Relaxed structures: NaIn

Biaxial strain was applied to NaIn in the (001) plane. Positive strain is tensile. The atoms and the rest of the lattice relaxed, so that the only stress is the imposed one.

NaIn (Fd-3m), -1.2% biaxial strain in the (001) plane, relaxed in PBEsol (our DFT code):
{"group": "I4_1/amd", "origin": 2, "cell": {"a": 5.108, "c": 7.432}, "sites": [["In", "4a", 0, 0.25, 0.875], ["Na", "4b", 0, 0.25, 0.375]]}

NaIn (Fd-3m), -1.2% biaxial strain in the (001) plane, relaxed in PBE (GPAW):
{"group": "I4_1/amd", "origin": 2, "cell": {"a": 5.192, "c": 7.562}, "sites": [["In", "4a", 0, 0.25, 0.875], ["Na", "4b", 0, 0.25, 0.375]]}

NaIn (Fd-3m), -1.2% biaxial strain in the (001) plane, relaxed in r2SCAN (our DFT code):
{"group": "I4_1/amd", "origin": 2, "cell": {"a": 5.119, "c": 7.422}, "sites": [["In", "4a", 0, 0.25, 0.875], ["Na", "4b", 0, 0.25, 0.375]]}

NaIn (Fd-3m), +1.2% biaxial strain in the (001) plane, relaxed in PBEsol (our DFT code):
{"group": "I4_1/amd", "origin": 2, "cell": {"a": 5.232, "c": 7.198}, "sites": [["In", "4a", 0, 0.25, 0.875], ["Na", "4b", 0, 0.25, 0.375]]}

NaIn (Fd-3m), +1.2% biaxial strain in the (001) plane, relaxed in PBE (GPAW):
{"group": "I4_1/amd", "origin": 2, "cell": {"a": 5.318, "c": 7.312}, "sites": [["In", "4a", 0, 0.25, 0.875], ["Na", "4b", 0, 0.25, 0.375]]}

NaIn (Fd-3m), +1.2% biaxial strain in the (001) plane, relaxed in r2SCAN (our DFT code):
{"group": "I4_1/amd", "origin": 2, "cell": {"a": 5.243, "c": 7.233}, "sites": [["In", "4a", 0, 0.25, 0.875], ["Na", "4b", 0, 0.25, 0.375]]}

NaIn (Fd-3m), +2.4% biaxial strain in the (001) plane, relaxed in PBEsol (our DFT code):
{"group": "I4_1/amd", "origin": 2, "cell": {"a": 5.294, "c": 7.098}, "sites": [["In", "4a", 0, 0.25, 0.875], ["Na", "4b", 0, 0.25, 0.375]]}

NaIn (Fd-3m), +2.4% biaxial strain in the (001) plane, relaxed in PBE (GPAW):
{"group": "I4_1/amd", "origin": 2, "cell": {"a": 5.382, "c": 7.204}, "sites": [["In", "4a", 0, 0.25, 0.875], ["Na", "4b", 0, 0.25, 0.375]]}

NaIn (Fd-3m), +2.4% biaxial strain in the (001) plane, relaxed in r2SCAN (our DFT code):
{"group": "I4_1/amd", "origin": 2, "cell": {"a": 5.305, "c": 7.146}, "sites": [["In", "4a", 0, 0.25, 0.875], ["Na", "4b", 0, 0.25, 0.375]]}

NaIn (Fd-3m), +2.4% biaxial strain in the (001) plane, other dimensions held, relaxed in PBEsol (our DFT code):
{"group": "I4_1/amd", "origin": 2, "cell": {"a": 5.294, "c": 7.312}, "sites": [["In", "4a", 0, 0.25, 0.875], ["Na", "4b", 0, 0.25, 0.375]]}

NaIn (Fd-3m), +2.4% biaxial strain in the (001) plane, other dimensions held, relaxed in PBE (GPAW):
{"group": "I4_1/amd", "origin": 2, "cell": {"a": 5.382, "c": 7.432}, "sites": [["In", "4a", 0, 0.25, 0.875], ["Na", "4b", 0, 0.25, 0.375]]}

NaIn (Fd-3m), +2.4% biaxial strain in the (001) plane, other dimensions held, relaxed in r2SCAN (our DFT code):
{"group": "I4_1/amd", "origin": 2, "cell": {"a": 5.305, "c": 7.327}, "sites": [["In", "4a", 0, 0.25, 0.875], ["Na", "4b", 0, 0.25, 0.375]]}
